Relaxed structures from a DFT study of interstitial Mo in Al2O3 (R-3c)

They can include metastable forms and reference structures, such as a clean host or a free molecule. Learned potentials proposed many of the starting structures, and made any amorphous part.

A periodic cell (Al76MoO114, charge +6), relaxed in r2SCAN:
191
Lattice="7.1392 9.6176 4.3319 11.8987 -1.3739 -4.3319 -4.7595 10.9915 -4.3319" pbc="T T T"
O 7.876 8.122 -7.566
O 5.503 9.774 -7.579
O 8.075 10.974 -7.561
Al 7.156 9.61 -6.723
Al 7.087 6.894 -6.255
Al 9.533 10.992 -6.254
Al 4.733 10.923 -6.216
O 8.766 4.071 -5.484
O 6.214 5.497 -5.421
O 10.919 5.505 -5.407
O 4.039 6.749 -5.413
O 8.752 6.743 -5.386
O 1.649 8.343 -5.419
O 11.148 8.35 -5.416
O 6.393 8.381 -5.42
O 3.82 9.598 -5.414
O 8.578 9.636 -5.41
O 1.651 10.863 -5.436
O 6.381 10.939 -5.412
O 11.174 10.877 -5.427
O 4.038 12.462 -5.379
O 8.803 12.485 -5.436
O 10.987 13.743 -5.419
O 6.226 13.754 -5.379
O 8.814 14.997 -5.414
Al 7.033 4.135 -4.587
Al 11.962 4.206 -4.587
Al 4.75 8.231 -4.567
Al 0.005 8.26 -4.583
Al 9.504 8.291 -4.567
Al 2.341 12.306 -4.573
Al 7.209 12.362 -4.573
Al 11.88 12.361 -4.583
Al 9.533 16.485 -4.567
Al 9.518 2.748 -4.434
Al 4.741 5.507 -4.086
Al -2.38 9.65 -4.107
Al 2.37 9.591 -4.092
Al 7.125 9.611 -4.084
Al 11.869 9.601 -4.107
Al 4.759 13.739 -4.145
Al 9.546 13.745 -4.091
Al 11.896 17.84 -4.086
Al 12.005 1.326 -4.038
Al 9.506 5.612 -4.038
O 8.101 0.022 -3.265
O 10.246 1.43 -3.34
O 8.013 2.775 -3.339
O 12.587 2.883 -3.265
O 10.295 4.037 -3.34
O 7.866 5.338 -3.265
O 5.488 6.972 -3.25
O 8.056 8.239 -3.262
O -1.449 8.29 -3.256
O 5.478 9.504 -3.259
O 10.234 9.506 -3.256
O -1.644 11.113 -3.256
O 3.088 11.106 -3.265
O 12.582 11.087 -3.256
O -1.653 13.633 -3.262
O 7.875 13.608 -3.265
O 8.067 16.48 -3.258
O 10.254 17.754 -3.25
O 5.712 4.086 -3.247
O 3.102 5.377 -3.247
O 12.58 5.374 -3.247
O 0.721 6.98 -3.245
O 10.254 7.002 -3.229
O 3.301 8.237 -3.247
O 12.824 8.255 -3.234
O 0.73 9.509 -3.25
O 7.834 11.114 -3.246
O 0.948 12.388 -3.245
O 10.436 12.365 -3.25
O 12.632 13.622 -3.246
O 10.253 15.228 -3.247
O 15.023 15.195 -3.236
O 12.83 16.485 -3.247
O 5.585 12.458 -3.107
O 3.236 13.665 -3.107
O 5.456 15.094 -3.107
Al 4.744 2.737 -2.39
Al 14.302 2.746 -2.408
Al 2.379 6.878 -2.41
Al 7.128 6.891 -2.409
Al 11.896 6.888 -2.39
Al -2.403 7.072 -2.383
Al 4.717 10.925 -2.429
Al 14.114 10.871 -2.384
Al -0.013 10.989 -2.417
Al 9.526 10.982 -2.417
Al 7.218 15.109 -2.429
Al 11.89 15.108 -2.41
Al 2.342 15.183 -2.429
Al 9.504 19.214 -2.408
Al 9.519 2.747 -2.148
Al 4.752 -0.014 -1.923
Al 11.969 4.134 -1.884
Al 2.426 4.154 -1.924
Al 7.093 4.177 -1.884
Al 4.752 8.215 -1.925
Al 14.282 8.187 -1.923
Al 0.014 8.268 -1.934
Al 9.51 8.256 -1.922
Al 2.311 12.333 -1.898
Al 7.201 12.322 -1.898
Al 11.869 12.365 -1.934
Al -0.022 16.507 -1.925
Al 9.546 16.495 -1.925
Al 4.765 16.562 -1.898
Al 4.759 13.74 -1.692
O -0.858 4.111 -1.152
O 15.887 11.052 -1.152
O 4.056 1.491 -1.078
O 6.282 2.742 -1.079
O 1.462 2.787 -1.054
O 4.06 4.011 -1.087
O 1.653 5.608 -1.09
O 6.401 5.631 -1.082
O 11.131 5.553 -1.079
O 15.932 5.619 -1.081
O 13.341 6.842 -1.088
O 3.824 6.866 -1.081
O 8.581 6.877 -1.104
O 1.63 8.116 -1.069
O 6.4 8.139 -1.087
O 11.161 8.107 -1.078
O 15.928 8.128 -1.089
O 3.998 9.709 -1.096
O 8.789 9.735 -1.096
O 13.581 9.704 -1.054
O 1.436 10.973 -1.073
O 6.201 10.982 -1.082
O 10.991 10.975 -1.084
O 3.996 12.231 -1.087
O 8.815 12.245 -1.073
O 13.569 12.199 -1.075
O 6.447 13.832 -1.087
O 11.194 13.841 -1.069
O 1.65 13.869 -1.082
O 8.629 15.095 -1.096
O 3.834 15.155 -1.087
O 1.649 16.413 -1.096
O 6.425 16.366 -1.081
O 4.025 17.999 -1.073
O 6.212 19.232 -1.096
O 8.772 4.01 -1.047
Al 16.699 9.52 -0.255
Al 7.15 9.604 -0.251
Al 2.427 1.362 -0.235
Al 4.753 5.51 -0.236
Al 9.485 5.558 -0.241
Al 2.341 9.596 -0.24
Al 11.864 9.581 -0.235
Al 9.556 13.716 -0.241
Al 2.38 17.905 -0.241
Al 4.76 2.762 0.249
Al 2.398 6.879 0.246
Al 7.12 6.89 0.24
Al 11.91 6.861 0.249
Al 4.725 10.888 0.157
Al 9.546 10.974 0.224
Al 7.245 15.136 0.157
Al 2.306 15.194 0.157
Al 14.183 10.922 0.294
O 5.491 4.242 1.074
O 3.293 5.499 1.082
O 8.073 5.511 1.067
O 10.254 6.723 1.086
O 5.482 6.761 1.084
O 3.105 8.364 1.085
O 7.87 8.351 1.082
O 12.632 8.353 1.07
O 5.683 9.624 1.086
O 10.446 9.606 1.076
O 7.904 10.848 1.076
O 3.125 10.909 1.096
O 12.605 10.875 1.103
O 5.625 12.347 1.051
O 10.235 12.474 1.098
O 3.12 13.685 1.052
O 8.027 13.739 1.096
O 5.532 15.186 1.052
Mo 4.759 13.739 1.703
Al 4.767 8.239 1.922
Al 9.522 8.255 1.915
Al 7.325 12.283 1.948
Al 7.153 9.592 2.399
O 8.796 9.526 3.248
O 6.213 8.269 3.263
O 6.447 11.147 3.257

A periodic cell (Al76MoO114, charge -3, atomic moments summing to 0.8 μB), relaxed in r2SCAN:
191
Lattice="7.1392 9.6176 4.3319 11.8987 -1.3739 -4.3319 -4.7595 10.9915 -4.3319" pbc="T T T"
O 7.858 8.112 -7.589
O 8.049 10.938 -7.583
O 5.508 9.704 -7.528
Al 7.118 9.548 -6.661
O 6.085 12.237 -6.51
Al 7.135 6.82 -6.261
Al 4.743 10.931 -6.273
Al 9.492 10.966 -6.283
O 8.741 12.463 -5.451
O 8.716 4.38 -5.412
O 6.183 5.468 -5.437
O 10.97 5.501 -5.435
O 4.02 6.744 -5.419
O 8.792 6.797 -5.429
O 6.418 8.217 -5.383
O 1.631 8.317 -5.41
O 11.155 8.345 -5.436
O 8.619 9.583 -5.422
O 11.142 10.875 -5.436
O 10.948 13.72 -5.439
O 8.804 15.015 -5.432
O 3.818 9.563 -5.339
O 1.586 10.85 -5.33
O 4.002 12.484 -5.301
O 6.374 10.566 -5.217
O 6.248 14.03 -5.158
Al 6.981 12.288 -4.826
Al 7.065 4.067 -4.604
Al 11.903 4.094 -4.607
Al -0.015 8.24 -4.574
Al 4.773 8.219 -4.552
Al 9.524 8.25 -4.581
Al 2.35 12.351 -4.555
Al 11.876 12.353 -4.594
Al 9.526 16.491 -4.578
Mo 9.437 2.521 -4.366
Al 4.739 5.494 -4.111
Al 9.474 5.538 -4.095
Al -2.398 9.624 -4.101
Al 2.387 9.606 -4.056
Al 11.897 9.602 -4.109
Al 9.472 13.716 -4.114
Al 11.893 17.919 -4.081
Al 7.143 9.566 -3.989
Al 4.739 13.771 -3.955
Al 11.61 1.303 -3.782
O 12.618 2.887 -3.264
O 5.613 4.145 -3.259
O 3.111 5.387 -3.262
O 0.711 6.966 -3.261
O 10.228 6.999 -3.252
O -1.476 8.244 -3.263
O 12.741 8.193 -3.279
O 10.246 9.502 -3.265
O -1.657 11.096 -3.269
O 7.897 11.078 -3.257
O 12.618 11.091 -3.286
O 5.67 12.344 -3.275
O 0.898 12.373 -3.251
O 10.434 12.353 -3.281
O -1.673 13.621 -3.267
O 12.603 13.636 -3.299
O 10.237 15.211 -3.269
O 14.989 15.221 -3.269
O 8.053 16.493 -3.275
O 12.801 16.481 -3.274
O 7.655 2.92 -3.207
O 10.481 4.251 -3.223
O 7.842 5.408 -3.228
O 12.648 5.404 -3.25
O 5.468 6.95 -3.233
O 3.274 8.206 -3.236
O 8.065 8.22 -3.218
O 5.471 9.43 -3.187
O 0.713 9.48 -3.248
O 3.092 11.095 -3.216
O 3.079 13.639 -3.207
O 7.901 13.638 -3.233
O 5.443 15.289 -3.196
O 10.24 17.723 -3.239
O 7.951 -0.102 -2.999
Al 7.151 15.118 -2.453
Al 4.767 2.735 -2.432
Al 14.25 2.734 -2.434
Al 2.36 6.847 -2.416
Al -2.391 6.865 -2.409
Al 7.119 6.858 -2.395
Al 11.872 6.87 -2.418
Al -0.024 10.983 -2.427
Al 9.517 10.983 -2.43
Al 14.299 10.977 -2.403
Al 2.349 15.136 -2.418
Al 11.884 15.106 -2.43
Al 4.765 10.95 -2.344
Al 9.469 19.157 -2.332
Al 9.674 2.687 -2.081
O 16.09 10.503 -2.121
Al 2.399 4.122 -1.959
Al 14.247 8.223 -1.992
Al 7.169 12.351 -2.03
Al 11.889 12.355 -1.97
Al 4.751 0 -1.921
Al 7.131 4.128 -1.93
Al 11.925 4.191 -1.926
Al -0.023 8.232 -1.941
Al 4.74 8.227 -1.911
Al 9.519 8.242 -1.924
Al 2.352 12.353 -1.924
Al -0.031 16.483 -1.931
Al 4.756 16.522 -1.929
Al 9.524 16.464 -1.937
O -0.689 4.139 -1.352
O 1.52 2.761 -1.166
O 6.244 10.978 -1.178
O 13.514 12.266 -1.189
O 6.432 13.902 -1.216
O 4.013 1.484 -1.094
O 6.194 2.746 -1.069
O 4.03 4.012 -1.094
O 1.662 5.607 -1.097
O 6.398 5.603 -1.074
O 15.922 5.598 -1.091
O 11.159 5.666 -1.083
O 3.83 6.853 -1.078
O 8.593 6.872 -1.076
O 13.352 6.871 -1.089
O 1.627 8.104 -1.109
O 6.405 8.118 -1.073
O 15.91 8.103 -1.102
O 11.172 8.157 -1.083
O 4.003 9.695 -1.107
O 8.795 9.713 -1.1
O 13.59 9.707 -1.095
O 1.401 10.971 -1.142
O 10.987 10.976 -1.11
O 4.007 12.243 -1.09
O 8.806 12.244 -1.116
O 11.148 13.844 -1.126
O 1.621 13.853 -1.105
O 3.811 15.138 -1.138
O 8.606 15.125 -1.099
O 1.63 16.379 -1.099
O 6.416 16.403 -1.107
O 4.013 17.977 -1.087
O 6.208 19.228 -1.09
O 8.759 4.024 -1.037
Al 16.686 9.743 -0.589
Al 4.797 13.76 -0.45
Al 2.313 1.408 -0.271
Al 2.349 9.579 -0.325
Al 7.107 9.664 -0.282
Al 9.517 13.725 -0.271
Al 4.751 5.485 -0.245
Al 9.507 5.509 -0.236
Al 11.939 9.634 -0.245
Al 2.354 17.871 -0.241
Al 4.731 2.739 0.217
Al 2.376 6.851 0.233
Al 7.125 6.883 0.236
Al 11.892 6.888 0.225
Al 9.534 10.981 0.202
Al 2.36 15.115 0.21
Al 7.152 15.108 0.195
Al 14.412 10.872 0.383
Al 4.66 11.094 0.472
O 5.761 12.592 0.75
O 2.875 10.762 0.903
O 5.653 9.62 1.047
O 7.906 10.856 1.015
O 10.279 12.468 1.034
O 3.297 13.754 0.964
O 8.117 13.754 1.02
O 5.454 15.063 0.952
O 5.466 4.23 1.074
O 3.295 5.479 1.072
O 8.032 5.521 1.079
O 5.474 6.754 1.078
O 10.236 6.781 1.075
O 3.095 8.311 1.072
O 7.865 8.349 1.074
O 12.609 8.335 1.099
O 10.448 9.62 1.071
O 12.639 10.854 1.082
Al 4.743 8.238 1.92
Al 9.525 8.26 1.915
Al 7.237 12.352 1.928
Al 4.846 13.624 1.99
Al 7.168 9.579 2.351
O 6.524 11.038 3.105
O 6.211 8.238 3.227
O 8.803 9.49 3.227

A periodic cell (Al76MoO114, charge -1, atomic moments summing to 0.9 μB), relaxed in r2SCAN:
191
Lattice="7.1392 9.6176 4.3319 11.8987 -1.3739 -4.3319 -4.7595 10.9915 -4.3319" pbc="T T T"
O 7.864 8.132 -7.582
O 5.504 9.733 -7.568
O 8.097 10.967 -7.581
Al 7.126 9.619 -6.736
Al 7.131 6.878 -6.257
Al 4.755 10.965 -6.324
Al 9.515 10.983 -6.262
O 8.688 4.353 -5.361
O 6.185 5.515 -5.417
O 10.956 5.476 -5.408
O 4.024 6.765 -5.411
O 8.777 6.791 -5.413
O 1.645 8.341 -5.413
O 6.409 8.348 -5.406
O 11.136 8.339 -5.433
O 3.834 9.605 -5.38
O 8.592 9.62 -5.417
O 1.62 10.868 -5.368
O 6.411 10.866 -5.379
O 11.153 10.872 -5.425
O 8.79 12.477 -5.423
O 10.979 13.732 -5.418
O 8.816 15.008 -5.408
O 4.048 12.48 -5.337
O 6.266 13.814 -5.277
Al 7.03 4.119 -4.567
Al 11.939 4.142 -4.56
Al -0.001 8.241 -4.572
Al 4.759 8.253 -4.565
Al 9.502 8.259 -4.572
Al 11.892 12.349 -4.582
Al 2.373 12.354 -4.56
Al 7.154 12.351 -4.553
Al 9.535 16.501 -4.57
Mo 9.389 2.593 -4.34
Al 11.944 1.329 -4.075
Al 4.733 5.523 -4.098
Al 9.465 5.539 -4.067
Al -2.387 9.603 -4.091
Al 2.384 9.618 -4.076
Al 7.124 9.621 -4.09
Al 11.887 9.587 -4.108
Al 9.529 13.74 -4.091
Al 11.897 17.922 -4.085
Al 4.761 13.738 -3.937
O 3.11 5.392 -3.251
O 0.716 6.966 -3.251
O 12.716 8.168 -3.277
O 0.713 9.482 -3.256
O 10.237 9.505 -3.256
O -1.646 11.087 -3.263
O 7.882 11.104 -3.256
O 12.609 11.089 -3.28
O 0.913 12.369 -3.253
O 10.441 12.361 -3.256
O 12.621 13.631 -3.266
O 14.994 15.224 -3.252
O 8.065 16.49 -3.256
O 12.813 16.499 -3.254
O 12.65 2.866 -3.239
O 5.616 4.158 -3.246
O 10.49 4.212 -3.176
O 7.835 5.406 -3.203
O 12.65 5.382 -3.244
O 5.479 6.986 -3.242
O 10.212 6.987 -3.235
O -1.476 8.223 -3.248
O 3.285 8.229 -3.246
O 8.047 8.256 -3.24
O 5.483 9.492 -3.247
O 3.105 11.103 -3.23
O 5.687 12.359 -3.205
O -1.639 13.619 -3.25
O 3.098 13.631 -3.211
O 7.896 13.622 -3.245
O 10.252 15.224 -3.249
O 5.485 15.255 -3.221
O 10.245 17.739 -3.243
O 7.997 -0.049 -3.103
O 7.663 2.899 -3.15
O 10.452 1.319 -2.988
Al 14.28 10.931 -2.47
Al 4.766 2.737 -2.416
Al 14.292 2.734 -2.405
Al -2.405 6.842 -2.389
Al 11.858 6.848 -2.404
Al 2.367 6.862 -2.414
Al 7.125 6.891 -2.393
Al -0.012 10.979 -2.425
Al 9.523 10.987 -2.413
Al 2.366 15.129 -2.407
Al 7.164 15.122 -2.424
Al 11.898 15.118 -2.415
Al 9.504 19.201 -2.367
Al 4.765 10.955 -2.345
O 16.065 10.426 -2.207
Al 9.597 2.768 -2.065
Al 14.222 8.201 -2.017
Al 4.762 -0.01 -1.929
Al 2.41 4.125 -1.93
Al 11.948 4.143 -1.904
Al 7.113 4.152 -1.9
Al -0.04 8.225 -1.938
Al 4.753 8.235 -1.926
Al 9.51 8.252 -1.921
Al 2.353 12.347 -1.923
Al 7.153 12.347 -1.92
Al 11.9 12.359 -1.944
Al -0.006 16.49 -1.919
Al 4.767 16.517 -1.924
Al 9.528 16.484 -1.928
O 1.395 10.959 -1.154
O 6.441 13.904 -1.174
O 4.041 1.478 -1.09
O 1.517 2.733 -1.092
O 6.207 2.755 -1.058
O -0.613 3.997 -1.096
O 4.038 4.01 -1.078
O 1.67 5.601 -1.08
O 6.398 5.619 -1.061
O 11.167 5.615 -1.066
O 15.932 5.598 -1.08
O 3.834 6.858 -1.084
O 8.592 6.88 -1.07
O 13.342 6.858 -1.088
O 1.617 8.091 -1.113
O 6.403 8.13 -1.074
O 11.16 8.134 -1.074
O 15.883 8.095 -1.113
O 4.015 9.694 -1.113
O 8.789 9.729 -1.088
O 13.578 9.708 -1.114
O 6.236 10.963 -1.133
O 10.982 10.98 -1.096
O 4.011 12.238 -1.073
O 13.534 12.247 -1.132
O 8.799 12.252 -1.083
O 1.636 13.851 -1.097
O 11.163 13.852 -1.1
O 3.836 15.136 -1.124
O 8.611 15.12 -1.087
O 1.648 16.38 -1.084
O 6.416 16.391 -1.087
O 4.02 17.976 -1.08
O 6.213 19.226 -1.084
O 8.774 4.029 -1.015
Al 16.55 9.758 -0.624
Al 2.338 9.56 -0.354
Al 4.793 13.759 -0.419
Al 7.112 9.642 -0.251
Al 11.921 9.616 -0.251
Al 2.405 1.353 -0.247
Al 4.756 5.495 -0.232
Al 9.514 5.521 -0.219
Al 9.53 13.737 -0.247
Al 2.362 17.873 -0.234
Al 4.763 2.75 0.237
Al 2.392 6.847 0.24
Al 7.129 6.884 0.247
Al 11.902 6.878 0.237
Al 9.538 10.977 0.224
Al 2.367 15.122 0.225
Al 7.15 15.113 0.225
Al 14.32 10.926 0.306
Al 4.647 11.053 0.431
O 5.786 12.578 0.784
O 2.829 10.735 0.863
O 3.293 13.741 0.97
O 5.478 15.009 1.046
O 5.487 4.238 1.086
O 3.308 5.48 1.084
O 8.052 5.515 1.088
O 5.482 6.76 1.089
O 10.245 6.77 1.087
O 3.095 8.302 1.066
O 12.623 8.344 1.089
O 7.859 8.357 1.087
O 5.662 9.631 1.086
O 10.445 9.612 1.08
O 7.905 10.855 1.068
O 12.619 10.86 1.076
O 10.261 12.47 1.071
O 8.113 13.761 1.076
Al 4.739 8.238 1.925
Al 9.516 8.257 1.925
Al 7.244 12.348 1.894
Al 4.808 13.522 2.017
Al 7.149 9.603 2.401
O 6.211 8.249 3.245
O 8.801 9.495 3.245
O 6.485 11.099 3.224

A periodic cell (Al76MoO114, charge +1, atomic moments summing to 0.9 μB), relaxed in r2SCAN:
191
Lattice="7.1392 9.6176 4.3319 11.8987 -1.3739 -4.3319 -4.7595 10.9915 -4.3319" pbc="T T T"
O 7.869 8.132 -7.585
O 5.488 9.671 -7.573
O 8.089 10.972 -7.579
Al 7.15 9.609 -6.735
Al 7.129 6.879 -6.26
Al 9.527 10.996 -6.259
Al 4.764 10.934 -6.241
O 8.691 4.373 -5.471
O 6.19 5.516 -5.416
O 10.971 5.513 -5.435
O 4.021 6.761 -5.411
O 8.79 6.817 -5.422
O 1.649 8.353 -5.413
O 6.41 8.355 -5.41
O 11.174 8.365 -5.418
O 3.833 9.6 -5.403
O 8.597 9.632 -5.415
O 1.649 10.876 -5.415
O 6.412 10.87 -5.397
O 11.172 10.882 -5.418
O 4.039 12.433 -5.351
O 8.79 12.478 -5.417
O 10.977 13.738 -5.413
O 6.236 13.757 -5.361
O 8.797 15.004 -5.409
Al 7.063 4.143 -4.58
Al 11.964 4.192 -4.579
Al 4.76 8.236 -4.565
Al 0 8.25 -4.578
Al 9.524 8.287 -4.574
Al 2.357 12.352 -4.557
Al 7.159 12.351 -4.559
Al 11.895 12.365 -4.575
Al 9.519 16.487 -4.569
Mo 9.519 2.747 -4.329
Al 11.976 1.353 -4.083
Al 4.733 5.513 -4.089
Al 9.504 5.595 -4.105
Al -2.38 9.625 -4.098
Al 2.379 9.611 -4.086
Al 7.137 9.613 -4.088
Al 11.898 9.618 -4.094
Al 9.523 13.74 -4.089
Al 11.893 17.818 -4.088
Al 4.759 13.739 -3.938
O 10.254 7.022 -3.251
O 12.823 8.247 -3.251
O -1.453 8.261 -3.26
O 0.731 9.508 -3.25
O 10.249 9.52 -3.252
O -1.641 11.1 -3.253
O 12.621 11.101 -3.255
O 15.005 15.235 -3.266
O 8.063 16.487 -3.251
O 8.067 -0.018 -3.229
O 10.348 1.123 -3.192
O 7.712 2.833 -3.201
O 12.627 2.875 -3.237
O 5.643 4.143 -3.247
O 10.495 4.279 -3.224
O 3.099 5.389 -3.249
O 7.862 5.379 -3.242
O 12.668 5.41 -3.248
O 0.73 6.985 -3.248
O 5.486 6.984 -3.246
O 3.303 8.244 -3.244
O 8.059 8.248 -3.245
O 5.488 9.502 -3.247
O 3.101 11.098 -3.244
O 7.869 11.1 -3.245
O 0.919 12.367 -3.246
O 5.687 12.356 -3.221
O 10.441 12.366 -3.25
O -1.648 13.631 -3.246
O 3.097 13.626 -3.222
O 7.874 13.624 -3.248
O 12.628 13.626 -3.246
O 5.494 15.234 -3.224
O 10.246 15.222 -3.246
O 12.821 16.472 -3.249
O 10.244 17.74 -3.246
Al 4.748 2.746 -2.404
Al 14.287 2.751 -2.402
Al -2.384 6.927 -2.422
Al 2.383 6.876 -2.406
Al 7.135 6.875 -2.403
Al 11.902 6.882 -2.405
Al -0.002 10.991 -2.407
Al 4.754 10.969 -2.407
Al 9.523 10.993 -2.406
Al 14.25 10.967 -2.413
Al 2.364 15.128 -2.409
Al 7.161 15.119 -2.41
Al 11.891 15.11 -2.404
Al 9.51 19.22 -2.398
Al 9.518 2.712 -2.074
Al 4.756 -0.007 -1.926
Al 2.391 4.124 -1.928
Al 7.102 4.135 -1.918
Al 11.927 4.146 -1.919
Al 4.763 8.241 -1.923
Al 9.513 8.25 -1.927
Al 14.276 8.231 -1.926
Al 0.009 8.259 -1.934
Al 2.359 12.36 -1.922
Al 7.155 12.35 -1.923
Al 11.89 12.362 -1.93
Al -0.003 16.486 -1.925
Al 4.765 16.51 -1.926
Al 9.52 16.488 -1.925
O 4.04 1.481 -1.083
O 1.497 2.727 -1.085
O 6.211 2.748 -1.069
O -0.573 4.037 -1.13
O 4.032 4.011 -1.08
O 1.684 5.622 -1.086
O 6.406 5.612 -1.077
O 11.171 5.61 -1.074
O 15.929 5.593 -1.079
O 3.848 6.875 -1.079
O 8.596 6.867 -1.088
O 13.354 6.867 -1.081
O 1.655 8.138 -1.086
O 6.412 8.133 -1.081
O 11.159 8.126 -1.084
O 15.924 8.092 -1.081
O 4.031 9.728 -1.082
O 8.788 9.731 -1.085
O 13.509 9.704 -1.084
O 15.683 10.836 -1.108
O 1.456 10.992 -1.08
O 6.217 10.987 -1.081
O 10.971 10.99 -1.085
O 4.026 12.245 -1.107
O 13.55 12.239 -1.095
O 8.793 12.252 -1.082
O 11.167 13.848 -1.086
O 1.646 13.855 -1.084
O 6.422 13.853 -1.11
O 3.831 15.123 -1.111
O 8.6 15.112 -1.086
O 1.65 16.379 -1.086
O 6.418 16.381 -1.088
O 4.031 17.977 -1.085
O 6.216 19.235 -1.088
O 8.765 4.004 -1.032
Al 4.76 13.74 -0.395
Al 2.406 1.357 -0.243
Al 4.759 5.497 -0.237
Al 9.519 5.513 -0.232
Al 16.673 9.519 -0.226
Al 2.377 9.618 -0.241
Al 7.142 9.614 -0.242
Al 11.865 9.602 -0.242
Al 9.522 13.736 -0.242
Al 2.382 17.867 -0.244
Al 4.756 2.752 0.242
Al 2.414 6.885 0.243
Al 7.137 6.873 0.242
Al 11.901 6.869 0.241
Al 14.213 10.922 0.247
Al 4.76 10.974 0.232
Al 9.52 10.991 0.237
Al 2.36 15.128 0.227
Al 7.162 15.127 0.225
O 5.513 12.483 1.031
O 3.282 13.722 1.028
O 5.481 15.047 1.018
O 5.486 4.235 1.082
O 3.308 5.497 1.085
O 8.061 5.5 1.081
O 5.49 6.757 1.086
O 10.247 6.76 1.082
O 12.624 8.35 1.086
O 3.12 8.362 1.084
O 7.866 8.355 1.081
O 5.682 9.62 1.088
O 10.43 9.613 1.079
O 3.107 10.877 1.074
O 7.872 10.876 1.078
O 12.594 10.865 1.085
O 10.246 12.476 1.081
O 8.067 13.74 1.069
Al 4.766 8.237 1.927
Al 9.516 8.246 1.923
Al 7.176 12.353 1.918
Al 4.76 13.775 2.071
Al 7.143 9.612 2.404
O 6.219 8.24 3.246
O 8.792 9.503 3.246
O 6.416 11.109 3.242
